Pd2InSb (P21/c)

The starting structure is a calculated one from the Alexandria database (agm005689864).

The geometry is from r2SCAN (our DFT code, 500 eV cutoff) under symmetry constraints. Single-point runs followed with the hybrid HSE06 (our DFT code). Values from PBEsol (our DFT code) and the machine-learned potential SevenNet-l3i5 follow a separate relaxation.

Computing times, on virtual CPUs of a shared AMD EPYC server
Method | k-points | One run
r2SCAN (our DFT code) | 4×5×5 | 85 s on 2 CPUs
r2SCAN (VASP) | 4×5×5 | not given
PBEsol (our DFT code) | 4×5×5 | 1.7 min on 1 CPU
r2SCAN+SOC (our DFT code) | 4×5×5 | 95 s on 16 CPUs
HSE06 (our DFT code) | 4×5×5 | 76 s on 8 CPUs
SevenNet-l3i5 | n/a | under 1 s on 1 CPU
One run is the wall time to compute the 16-atom cell from scratch, at fixed geometry with those k-points, plus any analysis of its bands, orbitals and charges, which differs between methods.

HSE06 tends to make a metal's bands too wide and its moments too large, so a GGA is often nearer to measurement. The density of states is a broadened average over interpolated bands, and can be 20% or more from the value at the Fermi level itself.

The crystal is monoclinic (P21/c). Its primitive cell in POSCAR format:
Pd2InSb
1.0
7.8918 0 -0.0068
0 6.3772 0
-0.0081 0 6.2092
Pd In Sb
8 4 4
Direct
0.1128 0.6923 0.9899
0.8872 0.3077 0.0101
0.8872 0.1923 0.5101
0.1128 0.8077 0.4899
0.3695 0.1855 0.5092
0.6305 0.8145 0.4908
0.6305 0.6855 0.9908
0.3695 0.3145 0.0092
0.377 0.6047 0.6948
0.623 0.3953 0.3052
0.623 0.1047 0.8052
0.377 0.8953 0.1948
0.1349 0.0824 0.8093
0.8651 0.9176 0.1907
0.8651 0.5824 0.6907
0.1349 0.4176 0.3093

Property | r2SCAN | HSE06 | PBEsol | SevenNet-l3i5
Formation energy (eV/atom) | −0.508 | n/a | −0.496 | −0.481
Volume per atom (Å³) | 19.53 | n/a | 19.00 | 20.04
Bulk modulus (GPa) | n/a | n/a | 114 | 96
Density of states within 0.4 eV of E_F (states/eV per atom) | 0.28 | 0.24 | 0.29 | n/a
Highest phonon at Γ (cm⁻¹) | n/a | n/a | 199 | 172

It has no band gap in r2SCAN. It has none in HSE06 either.

At 0 K, PBEsol finds no imaginary vibration at the zone centre.